Relaxed structures: W5MoN6

Biaxial strain was applied to W5MoN6 in the (0001) plane. Positive strain is tensile. The atoms and the rest of the lattice relaxed, so that the only stress is the imposed one.

W5MoN6 (P-6m2), relaxed in PBE (VASP):
{"group": "P-6m2", "cell": {"a": 2.87, "c": 17.419}, "sites": [["Mo", "1a", 0, 0, 0], ["N", "2i", "2/3", "1/3", 0.0865], ["N", "2i", "2/3", "1/3", 0.2491], ["N", "2i", "2/3", "1/3", 0.4158], ["W", "1b", 0, 0, 0.5], ["W", "2g", 0, 0, 0.1659], ["W", "2g", 0, 0, 0.333]]}

W5MoN6 (P-6m2), +0.5% biaxial strain in the (0001) plane, relaxed in PBE (VASP):
{"group": "P-6m2", "cell": {"a": 2.885, "c": 17.359}, "sites": [["Mo", "1a", 0, 0, 0], ["N", "2i", "2/3", "1/3", 0.0866], ["N", "2i", "2/3", "1/3", 0.2492], ["N", "2i", "2/3", "1/3", 0.4158], ["W", "1b", 0, 0, 0.5], ["W", "2g", 0, 0, 0.1659], ["W", "2g", 0, 0, 0.333]]}

W5MoN6 (P-6m2), +1% biaxial strain in the (0001) plane, relaxed in PBE (VASP):
{"group": "P-6m2", "cell": {"a": 2.899, "c": 17.302}, "sites": [["Mo", "1a", 0, 0, 0], ["N", "2i", "2/3", "1/3", 0.0867], ["N", "2i", "2/3", "1/3", 0.2493], ["N", "2i", "2/3", "1/3", 0.4158], ["W", "1b", 0, 0, 0.5], ["W", "2g", 0, 0, 0.1659], ["W", "2g", 0, 0, 0.333]]}

W5MoN6 (P-6m2), +1.5% biaxial strain in the (0001) plane, relaxed in PBE (VASP):
{"group": "P-6m2", "cell": {"a": 2.913, "c": 17.24}, "sites": [["Mo", "1a", 0, 0, 0], ["N", "2i", "2/3", "1/3", 0.0867], ["N", "2i", "2/3", "1/3", 0.2494], ["N", "2i", "2/3", "1/3", 0.4159], ["W", "1b", 0, 0, 0.5], ["W", "2g", 0, 0, 0.1659], ["W", "2g", 0, 0, 0.3331]]}

W5MoN6 (P-6m2), +1.5% biaxial strain in the (0001) plane, relaxed in r2SCAN (VASP):
{"group": "P-6m2", "cell": {"a": 2.9, "c": 17.179}, "sites": [["Mo", "1a", 0, 0, 0], ["N", "2i", "2/3", "1/3", 0.087], ["N", "2i", "2/3", "1/3", 0.2496], ["N", "2i", "2/3", "1/3", 0.416], ["W", "1b", 0, 0, 0.5], ["W", "2g", 0, 0, 0.1661], ["W", "2g", 0, 0, 0.3332]]}

W5MoN6 (P-6m2), +1.5% biaxial strain in the (0001) plane, other dimensions held, relaxed in PBE (VASP):
{"group": "P-6m2", "cell": {"a": 2.913, "c": 17.419}, "sites": [["Mo", "1a", 0, 0, 0], ["N", "2i", "2/3", "1/3", 0.0873], ["N", "2i", "2/3", "1/3", 0.2494], ["N", "2i", "2/3", "1/3", 0.4157], ["W", "1b", 0, 0, 0.5], ["W", "2g", 0, 0, 0.1661], ["W", "2g", 0, 0, 0.3331]]}
